Relaxed structures: Y2Pt4CuGe3

One point defect at a time was put into Y2Pt4CuGe3: Pt vacancy (site 2 of 3); Pt interstitial. The perfect cell has 30 atoms. Its lattice was held, and the atoms relaxed.

Y2Pt4CuGe3 (P-4m2), relaxed in r2SCAN:
{"group": "P-4m2", "cell": {"a": 4.218, "c": 10.157}, "sites": [["Cu", "1c", 0.5, 0.5, 0.5], ["Ge", "1d", 0, 0, 0.5], ["Ge", "2g", 0, 0.5, 0.1351], ["Pt", "1a", 0, 0, 0], ["Pt", "1b", 0.5, 0.5, 0], ["Pt", "2g", 0, 0.5, 0.3693], ["Y", "2g", 0, 0.5, 0.7411]]}

Y2Pt4CuGe3 (P-4m2), relaxed in PBEsol:
{"group": "P-4m2", "cell": {"a": 4.17, "c": 10.208}, "sites": [["Cu", "1c", 0.5, 0.5, 0.5], ["Ge", "1d", 0, 0, 0.5], ["Ge", "2g", 0, 0.5, 0.1363], ["Pt", "1a", 0, 0, 0], ["Pt", "1b", 0.5, 0.5, 0], ["Pt", "2g", 0, 0.5, 0.3681], ["Y", "2g", 0, 0.5, 0.7407]]}

A neutral Pt vacancy (site 2 of 3) in Y2Pt4CuGe3 (P-4m2), 30-atom cell, relaxed in r2SCAN:
{"group": "C222", "cell": {"a": 5.965, "b": 17.894, "c": 10.157}, "sites": [["Cu", "2c", 0, 0.5, 0.5], ["Cu", "4h", 0, 0.1594, 0.5], ["Ge", "2d", 0, 0, 0.5], ["Ge", "4h", 0, 0.3378, 0.5], ["Ge", "4k", 0.25, 0.25, 0.1414], ["Ge", "8l", 0.2265, 0.4212, 0.8781], ["Pt", "2a", 0, 0, 0], ["Pt", "4g", 0, 0.1633, 0], ["Pt", "4g", 0, 0.3275, 0], ["Pt", "4k", 0.25, 0.25, 0.3782], ["Pt", "8l", 0.2451, 0.4199, 0.6408], ["Y", "4k", 0.25, 0.25, 0.736], ["Y", "8l", 0.2387, 0.0837, 0.254]]}

A neutral Pt vacancy (site 2 of 3) in Y2Pt4CuGe3 (P-4m2), 30-atom cell, relaxed in PBEsol:
{"group": "C222", "cell": {"a": 5.897, "b": 17.692, "c": 10.208}, "sites": [["Cu", "2c", 0, 0.5, 0.5], ["Cu", "4h", 0, 0.1577, 0.5], ["Ge", "2d", 0, 0, 0.5], ["Ge", "4h", 0, 0.3396, 0.5], ["Ge", "4k", 0.25, 0.25, 0.1438], ["Ge", "8l", 0.2167, 0.4233, 0.881], ["Pt", "2a", 0, 0, 0], ["Pt", "4g", 0, 0.1623, 0], ["Pt", "4g", 0, 0.3254, 0], ["Pt", "4k", 0.25, 0.25, 0.3794], ["Pt", "8l", 0.2453, 0.4206, 0.645], ["Y", "4k", 0.25, 0.25, 0.7351], ["Y", "8l", 0.2361, 0.084, 0.2537]]}

A neutral Pt interstitial in Y2Pt4CuGe3 (P-4m2), 30-atom cell, relaxed in r2SCAN:
31
Lattice="4.2177 4.2177 0 -8.4354 4.2177 0 0 0 10.1567" pbc="T T T"
Pt -5.999 6.03 0.264
Ge 1.954 4.097 1.203
Ge -2.192 4.237 1.178
Ge -6.639 4.008 1.488
Pt -4.375 4.299 2.231
Y -0.102 2.099 2.439
Y -0.134 5.891 2.726
Y -4.486 6.802 2.944
Pt -2.077 4.022 3.642
Pt 1.975 4.342 3.655
Pt -6.521 4.26 3.981
Ge -4.226 4.27 4.974
Cu -2.267 6.16 5.042
Cu 1.735 2.272 5.091
Ge -0.074 3.989 5.128
Ge -0.18 0.281 5.228
Cu -1.868 2.072 5.187
Pt 0.016 6.282 6.054
Pt -4.459 6.414 6.217
Pt -0.014 2.152 6.911
Y -6.35 4.201 7.381
Y -2.168 4.223 7.423
Y 2.077 4.24 7.598
Ge -0.076 6.295 8.433
Ge -4.258 6.338 8.602
Ge 0.291 2.241 9.239
Pt -4.103 4.108 9.67
Pt -2.172 6.466 9.904
Pt -2.091 2.064 10.016
Pt 4.088 4.179 10.082
Pt -0.136 4.523 10.123

A neutral Pt interstitial in Y2Pt4CuGe3 (P-4m2), 30-atom cell, relaxed in PBEsol:
31
Lattice="4.1701 4.1701 0 -8.3402 4.1701 0 0 0 10.208" pbc="T T T"
Pt -5.895 5.923 0.381
Ge -2.15 4.153 1.142
Ge 1.947 4.086 1.245
Ge -6.598 3.86 1.542
Pt -4.318 4.294 2.192
Y -0.062 2.071 2.442
Y -0.222 5.839 2.728
Y -4.519 6.734 3.039
Pt -2.083 3.88 3.591
Pt 1.921 4.388 3.701
Pt -6.415 4.194 4.011
Ge -4.149 4.242 5
Cu -2.271 6.019 5.023
Cu 1.683 2.264 5.11
Ge -0.114 3.937 5.133
Ge -0.16 0.325 5.255
Cu -1.824 2.09 5.294
Pt -0.014 6.213 6.063
Pt -4.417 6.369 6.263
Pt 0.014 2.15 7.015
Y -6.273 4.124 7.387
Y -2.148 4.193 7.465
Y 2.059 4.221 7.593
Ge -0.057 6.217 8.438
Ge -4.253 6.275 8.649
Ge 0.389 2.214 9.331
Pt -4.062 4.055 9.707
Pt -2.137 6.387 9.91
Pt -2.034 2.04 9.982
Pt 4.053 4.119 10.139
Pt -0.103 4.484 10.159
